Crystal record: SnPtS3Te (P3m1)

This crystal was built from ZrPtS3Te (P3m1; itself made from PtS2 by substitution) by replacing Zr by Sn.

The geometry is from r2SCAN+D3(BJ) (our DFT code, 500 eV cutoff) under symmetry constraints. Values from the hybrid HSE06+D3(BJ) (our DFT code), rVV10 (our DFT code) and LDA (VASP) follow a separate relaxation.

Computing times, on virtual CPUs of a shared AMD EPYC server
Method | k-points | One run
r2SCAN+D3(BJ) (our DFT code) | 11×11×3 | 51 s on 1 CPU
rVV10 (our DFT code) | 11×11×3 | 35 s on 1 CPU
LDA (VASP) | 11×11×3 | not given
v2-sregTM (VASP) | 11×11×3 | not given
r2SCAN (GPAW) | 11×11×3 | not given
HSE06+D3(BJ) (our DFT code) | 10×10×3 | 68 s on 4 CPUs
One run is the wall time to compute the 6-atom cell from scratch, at fixed geometry with those k-points, plus any analysis of its bands, orbitals and charges, which differs between methods.

Spin-orbit coupling is left out of the properties listed below, though the crystal holds Pt and Te. The formation energy's elemental references include the S8 molecule. HSE06+D3(BJ) (our DFT code): In tests on layered crystals, this functional made a layer's own lattice about 1% too small, and put the layers about 3% too close. The density of states is a broadened average over interpolated bands, and can be 20% or more from the value at the Fermi level itself.

The crystal is trigonal (P3m1). Its primitive cell in extended XYZ format, in Å:
6
Lattice="-1.8634 3.2275 0 -1.8634 -3.2275 0 0 0 11.3988" pbc="T T T"
S -1.863 1.076 1.304
S 0 0 9.819
S -1.863 1.076 7.138
Sn -1.863 -1.076 11.242
Te 0 0 4.463
Pt -1.863 -1.076 5.929

Property | r2SCAN+D3(BJ) | HSE06+D3(BJ) | rVV10 | LDA
Band gap (eV) | 0.17 | 0.35 | 0.00 | 0.00
Formation energy (eV/atom) | −0.481 | −0.502 | −0.409 | −0.443
Volume per atom (Å³) | 22.85 | 21.18 | 23.14 | 20.80
Bulk modulus (GPa) | n/a | 50 | 44 | n/a
Density of states at E_F (states/eV per atom) | n/a | n/a | 0.19 | 0.20
Shear modulus (GPa) | n/a | 29 | 20 | n/a
Highest phonon at Γ (cm⁻¹) | 335 | 344 | 294 | n/a

At 0 K, r2SCAN+D3(BJ) finds no imaginary vibration at the zone centre.